Crystal record: MgGa2Zn2 (I4/mmm)

This crystal was modelled from MgGa2Al2 (I4/mmm) by replacing Al by Zn.

Structure relaxed by r2SCAN in our DFT code. Relaxed separately: the hybrid HSE06 (our DFT code), PBEsol (our DFT code) and the machine-learned potential MACE-MPA-0.

Computing times, on virtual CPUs of a shared AMD EPYC server
Method | k-points | One run
r2SCAN (our DFT code) | 10×10×10 | 40 s on 1 CPU
r2SCAN (GPAW) | 10×10×10 | not given
PBEsol (our DFT code) | 10×10×10 | 20 s on 1 CPU
mBEEF (VASP) | 10×10×10 | not given
HSE06 (our DFT code) | 8×8×8 | 42 s on 4 CPUs
MACE-MPA-0 | n/a | under 1 s on 1 CPU
One run is the wall time to compute the 5-atom cell from scratch, at fixed geometry with those k-points, plus any analysis of its bands, orbitals and charges, which differs between methods.

A machine-learned potential finds that this structure, once disturbed, distorts and gains at least 5 meV per atom. HSE06 tends to make a metal's bands too wide and its moments too large, so a GGA is often nearer to measurement. The density of states is a broadened average over interpolated bands, and can be 20% or more from the value at the Fermi level itself.

Property | r2SCAN | HSE06 | PBEsol | MACE-MPA-0
Formation energy (eV/atom) | −0.049 | −0.040 | −0.046 | −0.035
Volume per atom (Å³) | 17.44 | 18.09 | 17.32 | 18.29
Bulk modulus (GPa) | n/a | n/a | 67 | 50
Density of states at E_F (states/eV per atom) | 0.24 | 0.24 | 0.28 | n/a
Highest phonon at Γ (cm⁻¹) | n/a | n/a | 253 | 223

It has no band gap in r2SCAN. It has none in HSE06 either.

At 0 K, PBEsol finds no imaginary vibration at the zone centre, though MACE-MPA-0 finds it unstable, with imaginary vibration in a supercell of 40 atoms (down to 41i cm⁻¹).

The crystal is tetragonal (I4/mmm). Its primitive cell in JSON:
{"lattice_angstrom": [[0.0, -3.9181, 0.0], [-3.9181, 0.0, 0.0], [1.959, -1.959, -5.6805]], "species": ["Mg", "Zn", "Zn", "Ga", "Ga"], "fractional": [[0.0, 0.0, 0.0], [0.75, 0.75, 0.5], [0.25, 0.25, 0.5], [0.3928, 0.6072, 0.2144], [0.6072, 0.3928, 0.7856]]}